Computed properties of LiBaAgVSe4 (I-4)

This crystal was built from NaBaAgSnSe4 (I-4) by replacing Sn by V, then replacing Na by Li.

Method
The geometry is from r2SCAN (our DFT code, 500 eV cutoff) under symmetry constraints. Values from PBEsol (our DFT code) and the machine-learned potential PET-OMat-S follow a separate relaxation.

Computing times, on virtual CPUs of a shared AMD EPYC server
Method | k-points | One run
r2SCAN (our DFT code) | 7×7×7 | 3.6 min on 2 CPUs
PBEsol (our DFT code) | 7×7×7 | 2.5 min on 1 CPU
MGGAC (VASP) | 7×7×7 | not given
HSE06 (our DFT code) | 6×6×6 | 1.7 min on 12 CPUs
PET-OMat-S | n/a | under 1 s on 1 CPU
One run is the wall time to compute the 8-atom cell from scratch, at fixed geometry with those k-points, plus any analysis of its bands, orbitals and charges, which differs between methods.

r2SCAN tends to overstate a metal's moments. Bulk LiBaAgVSe4 was computed with parallel spins. At its relaxed geometry under PBEsol, the lower of two antiparallel starts ends about 30 meV per magnetic atom higher, and no other order was tried.

Structure
The crystal is tetragonal (I-4). Its primitive cell in POSCAR format:
LiBaAgVSe4
1.0
-3.528 3.528 4.2121
3.528 -3.528 4.2121
3.528 3.528 -4.2121
Li Se Ag V Ba
1 4 1 1 1
Direct
0 0 0
0.7235 0.2162 0.1166
0.3931 0.2765 0.4926
0.0995 0.6069 0.8834
0.7838 0.9005 0.5074
0.5 0.5 0
0.75 0.25 0.5
0.25 0.75 0.5

Properties
Method | Formation energy (eV/atom) | Spin moment per atom (μB) | Volume per atom (Å³) | Bulk modulus (GPa)
r2SCAN | −1.177 | 0.12 | 26.21 | n/a
PBEsol | −0.944 | 0.12 | 25.03 | 41
PET-OMat-S | −0.982 | n/a | 26.73 | n/a

It has no band gap in r2SCAN. PBEsol+DMFT in the program w2dynamics has no result, as its self-consistent loop didn't settle.

Stability
At 0 K, r2SCAN finds no imaginary vibration at the zone centre, though PET-OMat-S finds almost no stiffness against one strain.